Relaxed structures: PtAu5

In PtAu5, every Au atom was replaced by Pd, Ag, Cd or Hg. Each began in the structure of PtAu5, and the atoms and the lattice relaxed within its symmetry.

PtAu5 (Cmmm), relaxed in PBEsol (our DFT code):
{"group": "Cmmm", "cell": {"a": 4.124, "b": 11.966, "c": 4.045}, "sites": [["Au", "2c", 0, 0.5, 0.5], ["Au", "4i", 0, 0.3341, 0], ["Au", "4j", 0, 0.165, 0.5], ["Pt", "2a", 0, 0, 0]]}

PtAu5 (Cmmm), relaxed in mBEEF (VASP):
{"group": "Cmmm", "cell": {"a": 4.137, "b": 11.885, "c": 4.03}, "sites": [["Au", "2c", 0, 0.5, 0.5], ["Au", "4i", 0, 0.3342, 0], ["Au", "4j", 0, 0.1644, 0.5], ["Pt", "2a", 0, 0, 0]]}

PtPd5 (Cmmm), relaxed in mBEEF (VASP):
{"group": "Cmmm", "cell": {"a": 3.89, "b": 11.645, "c": 3.883}, "sites": [["Pd", "2c", 0, 0.5, 0.5], ["Pd", "4i", 0, 0.3329, 0], ["Pd", "4j", 0, 0.165, 0.5], ["Pt", "2a", 0, 0, 0]]}

PtPd5 (Cmmm), relaxed in HSE06 (our DFT code):
{"group": "Cmmm", "cell": {"a": 3.981, "b": 12.055, "c": 3.736}, "sites": [["Pd", "2c", 0, 0.5, 0.5], ["Pd", "4i", 0, 0.3313, 0], ["Pd", "4j", 0, 0.1635, 0.5], ["Pt", "2a", 0, 0, 0]]}

PtAg5 (Cmmm), relaxed in mBEEF (VASP):
{"group": "Cmmm", "cell": {"a": 4.105, "b": 12.125, "c": 4.054}, "sites": [["Ag", "2c", 0, 0.5, 0.5], ["Ag", "4i", 0, 0.3351, 0], ["Ag", "4j", 0, 0.1636, 0.5], ["Pt", "2a", 0, 0, 0]]}

PtAg5 (Cmmm), relaxed in HSE06 (our DFT code):
{"group": "Cmmm", "cell": {"a": 4.139, "b": 12.082, "c": 4.111}, "sites": [["Ag", "2c", 0, 0.5, 0.5], ["Ag", "4i", 0, 0.3349, 0], ["Ag", "4j", 0, 0.1638, 0.5], ["Pt", "2a", 0, 0, 0]]}

PtCd5 (Cmmm), relaxed in r2SCAN (our DFT code):
{"group": "Cmmm", "cell": {"a": 4.251, "b": 12.811, "c": 4.259}, "sites": [["Cd", "2c", 0, 0.5, 0.5], ["Cd", "4i", 0, 0.341, 0], ["Cd", "4j", 0, 0.162, 0.5], ["Pt", "2a", 0, 0, 0]]}

PtCd5 (Cmmm), relaxed in mBEEF (VASP):
{"group": "Cmmm", "cell": {"a": 4.258, "b": 12.788, "c": 4.251}, "sites": [["Cd", "2c", 0, 0.5, 0.5], ["Cd", "4i", 0, 0.3418, 0], ["Cd", "4j", 0, 0.1613, 0.5], ["Pt", "2a", 0, 0, 0]]}

PtCd5 (Cmmm), relaxed in HSE06 (our DFT code):
{"group": "Cmmm", "cell": {"a": 4.309, "b": 12.691, "c": 4.296}, "sites": [["Cd", "2c", 0, 0.5, 0.5], ["Cd", "4i", 0, 0.3411, 0], ["Cd", "4j", 0, 0.1612, 0.5], ["Pt", "2a", 0, 0, 0]]}

PtHg5 (Cmmm), unstable to distortion according to a learned potential, relaxed in HSE06 (our DFT code) (doubtful: it relaxed to a cell whose proportions differ from the given one's by over 8%):
{"group": "Cmmm", "cell": {"a": 4.151, "b": 14.131, "c": 4.272}, "sites": [["Hg", "2c", 0, 0.5, 0.5], ["Hg", "4i", 0, 0.3478, 0], ["Hg", "4j", 0, 0.1679, 0.5], ["Pt", "2a", 0, 0, 0]]}

PtCd5 (Cmmm), held on the lattice of PtAu5, relaxed in PBEsol (our DFT code):
{"group": "Cmmm", "cell": {"a": 4.124, "b": 11.966, "c": 4.045}, "sites": [["Cd", "2c", 0, 0.5, 0.5], ["Cd", "4i", 0, 0.3366, 0], ["Cd", "4j", 0, 0.1638, 0.5], ["Pt", "2a", 0, 0, 0]]}

PtCd5 (Cmmm), held on the lattice of PtAu5, relaxed in r2SCAN (our DFT code):
{"group": "Cmmm", "cell": {"a": 4.174, "b": 12.076, "c": 4.074}, "sites": [["Cd", "2c", 0, 0.5, 0.5], ["Cd", "4i", 0, 0.337, 0], ["Cd", "4j", 0, 0.1635, 0.5], ["Pt", "2a", 0, 0, 0]]}

PtCd5 (Cmmm), held on the lattice of PtAu5, relaxed in mBEEF (VASP):
{"group": "Cmmm", "cell": {"a": 4.137, "b": 11.883, "c": 4.031}, "sites": [["Cd", "2c", 0, 0.5, 0.5], ["Cd", "4i", 0, 0.3369, 0], ["Cd", "4j", 0, 0.1634, 0.5], ["Pt", "2a", 0, 0, 0]]}

PtCd5 (Cmmm), held on the lattice of PtAu5, relaxed in HSE06 (our DFT code):
{"group": "Cmmm", "cell": {"a": 4.136, "b": 12.307, "c": 4.039}, "sites": [["Cd", "2c", 0, 0.5, 0.5], ["Cd", "4i", 0, 0.3373, 0], ["Cd", "4j", 0, 0.1635, 0.5], ["Pt", "2a", 0, 0, 0]]}
